Relaxed structures: InGa3Se3S

Biaxial strain was applied to InGa3Se3S in the (0001) plane. Positive strain is tensile. Indices refer to the conventional cell of the ordered crystal (P3m1). The atoms and the rest of the lattice relaxed, so that the only stress is the imposed one.

InGa3Se3S (P3m1), relaxed in PBE+D3(BJ):
{"group": "P3m1", "cell": {"a": 3.788, "c": 15.989}, "sites": [["Ga", "1a", 0, 0, 0.0896], ["Ga", "1c", "2/3", "1/3", 0.4169], ["Ga", "1c", "2/3", "1/3", 0.5701], ["In", "1a", 0, 0, 0.926], ["S", "1b", "1/3", "2/3", 0.3546], ["Se", "1b", "1/3", "2/3", 0.643], ["Se", "1c", "2/3", "1/3", 0.1628], ["Se", "1c", "2/3", "1/3", 0.8369]]}

InGa3Se3S (P3m1), -2% biaxial strain in the (0001) plane, relaxed in PBE+D3(BJ):
{"group": "P3m1", "cell": {"a": 3.712, "c": 16.191}, "sites": [["Ga", "1a", 0, 0, 0.0885], ["Ga", "1c", "2/3", "1/3", 0.4182], ["Ga", "1c", "2/3", "1/3", 0.5692], ["In", "1a", 0, 0, 0.9271], ["S", "1b", "1/3", "2/3", 0.3542], ["Se", "1b", "1/3", "2/3", 0.6434], ["Se", "1c", "2/3", "1/3", 0.1628], ["Se", "1c", "2/3", "1/3", 0.8366]]}

InGa3Se3S (P3m1), -1% biaxial strain in the (0001) plane, relaxed in PBE+D3(BJ):
{"group": "P3m1", "cell": {"a": 3.75, "c": 16.092}, "sites": [["Ga", "1a", 0, 0, 0.089], ["Ga", "1c", "2/3", "1/3", 0.4176], ["Ga", "1c", "2/3", "1/3", 0.5697], ["In", "1a", 0, 0, 0.9266], ["S", "1b", "1/3", "2/3", 0.3544], ["Se", "1b", "1/3", "2/3", 0.6432], ["Se", "1c", "2/3", "1/3", 0.1628], ["Se", "1c", "2/3", "1/3", 0.8368]]}

InGa3Se3S (P3m1), +1% biaxial strain in the (0001) plane, relaxed in PBE+D3(BJ):
{"group": "P3m1", "cell": {"a": 3.826, "c": 15.881}, "sites": [["Ga", "1a", 0, 0, 0.0903], ["Ga", "1c", "2/3", "1/3", 0.4162], ["Ga", "1c", "2/3", "1/3", 0.5706], ["In", "1a", 0, 0, 0.9254], ["S", "1b", "1/3", "2/3", 0.3548], ["Se", "1b", "1/3", "2/3", 0.6428], ["Se", "1c", "2/3", "1/3", 0.1628], ["Se", "1c", "2/3", "1/3", 0.8371]]}

InGa3Se3S (P3m1), +2% biaxial strain in the (0001) plane, relaxed in PBE+D3(BJ):
{"group": "P3m1", "cell": {"a": 3.863, "c": 15.768}, "sites": [["Ga", "1a", 0, 0, 0.0909], ["Ga", "1c", "2/3", "1/3", 0.4155], ["Ga", "1c", "2/3", "1/3", 0.5711], ["In", "1a", 0, 0, 0.9247], ["S", "1b", "1/3", "2/3", 0.3549], ["Se", "1b", "1/3", "2/3", 0.6427], ["Se", "1c", "2/3", "1/3", 0.163], ["Se", "1c", "2/3", "1/3", 0.8372]]}

InGa3Se3S (P3m1), +2% biaxial strain in the (0001) plane, other dimensions held, relaxed in PBE+D3(BJ):
{"group": "P3m1", "cell": {"a": 3.863, "c": 15.989}, "sites": [["Ga", "1a", 0, 0, 0.0897], ["Ga", "1c", "2/3", "1/3", 0.4166], ["Ga", "1c", "2/3", "1/3", 0.5704], ["In", "1a", 0, 0, 0.9254], ["S", "1b", "1/3", "2/3", 0.3566], ["Se", "1b", "1/3", "2/3", 0.6413], ["Se", "1c", "2/3", "1/3", 0.161], ["Se", "1c", "2/3", "1/3", 0.8389]]}
